Orthorhombic Co2Ni3Al3 from first principles

Co2Ni3Al3 was modelled from Co5Al3 (Cmmm) by replacing 60% of the Co by Ni in an ordered pattern.

Method
PBEsol: plane-wave DFT (VASP), gave the structure
SevenNet-0: machine-learned potential, relaxed for itself

Computing times, on virtual CPUs of a shared Intel Xeon server
Method | k-points | One run
PBEsol (VASP) | 9×9×10 | 3.9 min on 4 CPUs
r2SCAN (VASP) | 9×9×10 | 5.7 min on 12 CPUs
SevenNet-0 | n/a | under 1 s on 1 CPU
One run is the wall time to compute the 8-atom cell from scratch, at fixed geometry with those k-points, plus any analysis of its bands, orbitals and charges, which differs between methods.

The cell's proportions changed by 23% as it relaxed. The anisotropy is the energy with the spins across an axis, as a mean over such directions, less that with them along it. Here that axis is the orthorhombic axis of 7.39 Å. It is the spin-orbit part alone, with no dipolar or shape energy, for a perfectly ordered crystal at 0 K, from the magnetic force theorem on a finer k-mesh than the one listed (in the first method, 13×13×17). In tests on 17 metals, PBEsol gave the measured sign for 16, but came within a factor of two for only 10. Bulk Co2Ni3Al3 was computed with parallel spins. At its relaxed geometry under PBEsol, one antiparallel start ends about 35 meV per magnetic atom higher, and no other order was tried.

Structure
The crystal is orthorhombic (Amm2). Its primitive cell in POSCAR format:
Co2Ni3Al3
1.0
3.2531 -3.6969 0
3.2531 3.6969 0
0 0 3.7329
Al Co Ni
3 2 3
Direct
0.5035 0.5035 0
0.7783 0.2239 0.5
0.2239 0.7783 0.5
0.9929 0.9929 0
0.7292 0.7292 0.5
0.0008 0.4948 0
0.4948 0.0008 0
0.2767 0.2767 0.5

Properties
Formation energy (eV/atom): PBEsol gives −0.485, SevenNet-0 gives −0.491
Spin moment per atom (μB): PBEsol gives 0.13
Volume per atom (Å³): PBEsol gives 11.22, SevenNet-0 gives 11.68
Magnetocrystalline anisotropy (positive for an easy axis), in meV/atom: PBEsol gives 0.012

It has no band gap in PBEsol, and the states at the Fermi level are mainly Co d and Ni d. r2SCAN in the program VASP disagrees on the spin moment per atom, giving 0.29 μB.

Stability
At 0 K, SevenNet-0 finds it unstable, with imaginary vibration in a supercell of 64 atoms (down to 38i cm⁻¹).